Relaxed structures: RuNiGe2

Biaxial strain was applied to RuNiGe2 in the (001) plane. Positive strain is tensile. The atoms and the rest of the lattice relaxed, so that the only stress is the imposed one.

RuNiGe2 (P4/mmm), relaxed in PBE (VASP):
{"group": "P4/mmm", "cell": {"a": 3.053, "c": 5.818}, "sites": [["Ge", "2h", 0.5, 0.5, 0.2602], ["Ni", "1b", 0, 0, 0.5], ["Ru", "1a", 0, 0, 0]]}

RuNiGe2 (P4/mmm), relaxed in WC (SIESTA):
{"group": "P4/mmm", "cell": {"a": 3.031, "c": 5.77}, "sites": [["Ge", "2h", 0.5, 0.5, 0.2612], ["Ni", "1b", 0, 0, 0.5], ["Ru", "1a", 0, 0, 0]]}

RuNiGe2 (P4/mmm), -1.5% biaxial strain in the (001) plane, relaxed in PBE (VASP):
{"group": "P4/mmm", "cell": {"a": 3.007, "c": 5.929}, "sites": [["Ge", "2h", 0.5, 0.5, 0.2592], ["Ni", "1b", 0, 0, 0.5], ["Ru", "1a", 0, 0, 0]]}

RuNiGe2 (P4/mmm), +1.5% biaxial strain in the (001) plane, relaxed in PBE (VASP):
{"group": "P4/mmm", "cell": {"a": 3.099, "c": 5.714}, "sites": [["Ge", "2h", 0.5, 0.5, 0.2607], ["Ni", "1b", 0, 0, 0.5], ["Ru", "1a", 0, 0, 0]]}

RuNiGe2 (P4/mmm), +3% biaxial strain in the (001) plane, relaxed in PBE (VASP):
{"group": "P4/mmm", "cell": {"a": 3.145, "c": 5.632}, "sites": [["Ge", "2h", 0.5, 0.5, 0.2607], ["Ni", "1b", 0, 0, 0.5], ["Ru", "1a", 0, 0, 0]]}

RuNiGe2 (P4/mmm), +3% biaxial strain in the (001) plane, relaxed in WC (SIESTA):
{"group": "P4/mmm", "cell": {"a": 3.122, "c": 5.597}, "sites": [["Ge", "2h", 0.5, 0.5, 0.2612], ["Ni", "1b", 0, 0, 0.5], ["Ru", "1a", 0, 0, 0]]}

RuNiGe2 (P4/mmm), +3% biaxial strain in the (001) plane, other dimensions held, relaxed in PBE (VASP):
{"group": "P4/mmm", "cell": {"a": 3.145, "c": 5.817}, "sites": [["Ge", "2h", 0.5, 0.5, 0.2589], ["Ni", "1b", 0, 0, 0.5], ["Ru", "1a", 0, 0, 0]]}
